Cu2RhSe4 (P2/m)

The starting structure is a calculated one from the Alexandria database (agm002207815).

How was it computed?
Structure relaxed by r2SCAN in our DFT code. Also run on that structure: the hybrid HSE06 (our DFT code). Relaxed separately: PBEsol (our DFT code) and the machine-learned potential PET-OMat-S.

Computing times, on virtual CPUs of a shared AMD EPYC server
Method | k-points | One run
r2SCAN (our DFT code) | 7×10×7 | 2.4 min on 1 CPU
r2SCAN (VASP) | 7×10×7 | not given
PBEsol (our DFT code) | 7×10×7 | 68 s on 1 CPU
r2SCAN+D3(BJ)-ATM (our DFT code) | 7×10×7 | 69 s on 1 CPU
HSE06 (our DFT code) | 7×10×7 | 56 s on 12 CPUs
HSEsol (our DFT code) | 7×10×7 | 56 s on 12 CPUs
PET-OMat-S | n/a | under 1 s on 1 CPU
PBEsol+DMFT (w2dynamics) | 10×6×6 | not given
One run is the wall time to compute the 7-atom cell from scratch, at fixed geometry with those k-points, plus any analysis of its bands, orbitals and charges, which differs between methods. DMFT's k-points and times are for primitive cells, which can have fewer atoms, and one run covers its bands and all the iterations of its loop.

HSE06 tends to make a metal's bands too wide and its moments too large, so a GGA is often nearer to measurement. The density of states is a broadened average over interpolated bands, and can be 20% or more from the value at the Fermi level itself.

What does the calculation predict?
Property | r2SCAN | HSE06 | PBEsol | PET-OMat-S
Formation energy (eV/atom) | −0.313 | n/a | −0.270 | −0.257
Volume per atom (Å³) | 19.16 | n/a | 18.44 | 19.51
Bulk modulus (GPa) | n/a | n/a | 99 | 71
Density of states at E_F (states/eV per atom) | 0.46 | 0.37 | 0.40 | n/a
Shear modulus (GPa) | n/a | n/a | 29 | 30
Debye temperature from elasticity (K) | n/a | n/a | 258 | 261
Highest phonon at Γ (cm⁻¹) | n/a | n/a | 261 | 238

It has no band gap in r2SCAN, and the states at the Fermi level are mainly Se p and Cu d. It has none in HSE06 or HSEsol either. Dynamical mean-field theory (PBEsol+DMFT in w2dynamics; U = 4.5 eV and J = 0.67 eV on Rh d; a static U of 3 eV on Se p) describes the paramagnet at 600 K. Such results depend on U and J, and some true Mott insulators stay metals. The paramagnet is a Fermi liquid. It has a mass enhancement of 1.0 and no large unscreened d moment.

What is known of its stability?
At 0 K, PBEsol finds no imaginary vibration at the zone centre.

Where are the atoms?
The crystal is monoclinic, P2/m (No. 10), with a = 5.993 Å, b = 3.836 Å, c = 6.375 Å, β = 113.8°. Its sites are Cu 2m (0.338, 0, 0.625); Se 2m (0.013, 0, 0.258), 2n (0.446, 1/2, 0.167); Rh 1b (0, 1/2, 0).